Relaxed structures: Cu2VS4

Sheets with different numbers of (001) layers were taken from layered Cu2VS4, stacked as in the bulk. Indices refer to the conventional cell of the ordered crystal (P-42m). Each sheet stands free in vacuum, and its atoms and in-plane lattice relaxed.

Cu2VS4 (P-42m), relaxed in rVV10 (our DFT code):
{"group": "P-42m", "cell": {"a": 5.427, "c": 5.0}, "sites": [["Cu", "2e", 0, 0.5, 0], ["S", "4n", 0.2341, 0.2341, 0.2524], ["V", "1a", 0, 0, 0]]}

Cu2VS4 (P-42m), relaxed in LDA (CP2K):
{"group": "P-42m", "cell": {"a": 5.267, "c": 4.835}, "sites": [["Cu", "2e", 0, 0.5, 0], ["S", "4n", 0.2371, 0.2371, 0.2565], ["V", "1a", 0, 0, 0]]}

A sheet of Cu2VS4 (P-42m), 1 layer, relaxed in r2SCAN+D3(BJ) (our DFT code):
7
Lattice="5.3512 0 0 0 5.3512 0 0 0 15.524" pbc="T T F"
S 4.1 1.251 6.515
S 1.251 4.1 6.515
V 0 0 7.762
Cu 2.676 0 7.762
Cu 0 2.676 7.762
S 1.251 1.251 9.009
S 4.1 4.1 9.009

A sheet of Cu2VS4 (P-42m), 1 layer, relaxed in rVV10 (our DFT code):
7
Lattice="5.415 0 0 0 5.415 0 0 0 15.524" pbc="T T F"
S 4.157 1.258 6.484
S 1.258 4.157 6.484
V 0 0 7.762
Cu 2.708 0 7.762
Cu 0 2.708 7.762
S 1.258 1.258 9.04
S 4.157 4.157 9.04

A sheet of Cu2VS4 (P-42m), 1 layer, relaxed in LDA (CP2K):
7
Lattice="5.2704 0 0 0 5.2704 0 0 0 15.524" pbc="T T F"
S 4.023 1.247 6.523
S 1.247 4.023 6.523
V 0 0 7.762
Cu 2.635 0 7.762
Cu 0 2.635 7.762
S 1.247 1.247 9.001
S 4.023 4.023 9.001

A sheet of Cu2VS4 (P-42m), 2 layers, relaxed in r2SCAN+D3(BJ) (our DFT code):
14
Lattice="5.3601 0 0 0 5.3601 0 0 0 20.5272" pbc="T T F"
S 4.095 1.265 6.566
S 1.265 4.095 6.566
V 0 0 7.784
Cu 2.68 0 7.801
Cu 0 2.68 7.801
S 1.253 1.253 9.033
S 4.107 4.107 9.033
S 4.107 1.253 11.495
S 1.253 4.107 11.495
V 0 0 12.743
Cu 2.68 0 12.727
Cu 0 2.68 12.727
S 1.265 1.265 13.961
S 4.095 4.095 13.961

A sheet of Cu2VS4 (P-42m), 2 layers, relaxed in rVV10 (our DFT code):
14
Lattice="5.4236 0 0 0 5.4236 0 0 0 20.5272" pbc="T T F"
S 4.153 1.271 6.495
S 1.271 4.153 6.495
V 0 0 7.748
Cu 2.712 0 7.76
Cu 0 2.712 7.76
S 1.259 1.259 9.032
S 4.165 4.165 9.032
S 4.165 1.259 11.495
S 1.259 4.165 11.495
V 0 0 12.78
Cu 2.712 0 12.767
Cu 0 2.712 12.767
S 1.271 1.271 14.033
S 4.153 4.153 14.033

A sheet of Cu2VS4 (P-42m), 2 layers, relaxed in LDA (CP2K):
14
Lattice="5.2773 0 0 0 5.2773 0 0 0 20.5272" pbc="T T F"
S 4.013 1.264 6.654
S 1.264 4.013 6.654
V 0 0 7.859
Cu 2.639 0 7.877
Cu 0 2.639 7.877
S 1.24 1.24 9.117
S 4.037 4.037 9.117
S 4.037 1.24 11.41
S 1.24 4.037 11.41
V 0 0 12.668
Cu 2.639 0 12.65
Cu 0 2.639 12.65
S 1.264 1.264 13.874
S 4.013 4.013 13.874
